Relaxed structures: AgAlS2

Superlattices of AgAlS2 and AgAlSe2 were built with (001) interfaces. Each has n planes of S and then n of Se, and n was varied. Each stands free: its atoms and lattice relaxed, so the two kinds of layer share one in-plane lattice. The two pure crystals are given unstrained, in the same structure.

AgAlSeS (I212121), 1 + 1 superlattice, relaxed in PBEsol (VASP):
{"group": "I2_12_12_1", "cell": {"a": 5.683, "b": 5.841, "c": 10.734}, "sites": [["Ag", "4c", 0, 0.25, 0.3926], ["Al", "4c", 0, 0.25, 0.8787], ["S", "4b", 0.25, 0.4563, 0], ["Se", "4a", 0.2277, 0, 0.75]]}
